Relaxed structures: Cu2P

In Cu2P, every Cu atom was replaced by Ni or Pd. Each began in the structure of Cu2P, and the atoms and the lattice relaxed within its symmetry.

Cu2P (Fm-3m), relaxed in PBEsol (VASP):
{"group": "Fm-3m", "cell": {"a": 5.415}, "sites": [["Cu", "8c", 0.25, 0.25, 0.25], ["P", "4a", 0, 0, 0]]}

Cu2P (Fm-3m), relaxed in LDA (ABINIT):
{"group": "Fm-3m", "cell": {"a": 5.351}, "sites": [["Cu", "8c", 0.25, 0.25, 0.25], ["P", "4a", 0, 0, 0]]}

Cu2P (Fm-3m), relaxed in OFR2 (VASP):
{"group": "Fm-3m", "cell": {"a": 5.432}, "sites": [["Cu", "8c", 0.25, 0.25, 0.25], ["P", "4a", 0, 0, 0]]}

Cu2P (Fm-3m), relaxed in optB88-vdW (SIESTA):
{"group": "Fm-3m", "cell": {"a": 5.539}, "sites": [["Cu", "8c", 0.25, 0.25, 0.25], ["P", "4a", 0, 0, 0]]}

Ni2P (Fm-3m), relaxed in r2SCAN (VASP):
{"group": "Fm-3m", "cell": {"a": 5.202}, "sites": [["Ni", "8c", 0.25, 0.25, 0.25], ["P", "4a", 0, 0, 0]]}

Ni2P (Fm-3m), relaxed in LDA (ABINIT):
{"group": "Fm-3m", "cell": {"a": 5.138}, "sites": [["Ni", "8c", 0.25, 0.25, 0.25], ["P", "4a", 0, 0, 0]]}

Ni2P (Fm-3m), relaxed in OFR2 (VASP):
{"group": "Fm-3m", "cell": {"a": 5.194}, "sites": [["Ni", "8c", 0.25, 0.25, 0.25], ["P", "4a", 0, 0, 0]]}

Pd2P (Fm-3m), relaxed in LDA (ABINIT):
{"group": "Fm-3m", "cell": {"a": 5.605}, "sites": [["P", "4a", 0, 0, 0], ["Pd", "8c", 0.25, 0.25, 0.25]]}

Pd2P (Fm-3m), relaxed in OFR2 (VASP):
{"group": "Fm-3m", "cell": {"a": 5.671}, "sites": [["P", "4a", 0, 0, 0], ["Pd", "8c", 0.25, 0.25, 0.25]]}

Pd2P (Fm-3m), relaxed in optB88-vdW (SIESTA):
{"group": "Fm-3m", "cell": {"a": 5.766}, "sites": [["P", "4a", 0, 0, 0], ["Pd", "8c", 0.25, 0.25, 0.25]]}

Pd2P (Fm-3m), held on the lattice of Cu2P, relaxed in r2SCAN (VASP):
{"group": "Fm-3m", "cell": {"a": 5.445}, "sites": [["P", "4a", 0, 0, 0], ["Pd", "8c", 0.25, 0.25, 0.25]]}

Pd2P (Fm-3m), held on the lattice of Cu2P, relaxed in PBEsol (VASP):
{"group": "Fm-3m", "cell": {"a": 5.415}, "sites": [["P", "4a", 0, 0, 0], ["Pd", "8c", 0.25, 0.25, 0.25]]}

Pd2P (Fm-3m), held on the lattice of Cu2P, relaxed in LDA (ABINIT):
{"group": "Fm-3m", "cell": {"a": 5.351}, "sites": [["P", "4a", 0, 0, 0], ["Pd", "8c", 0.25, 0.25, 0.25]]}

Pd2P (Fm-3m), held on the lattice of Cu2P, relaxed in OFR2 (VASP):
{"group": "Fm-3m", "cell": {"a": 5.433}, "sites": [["P", "4a", 0, 0, 0], ["Pd", "8c", 0.25, 0.25, 0.25]]}
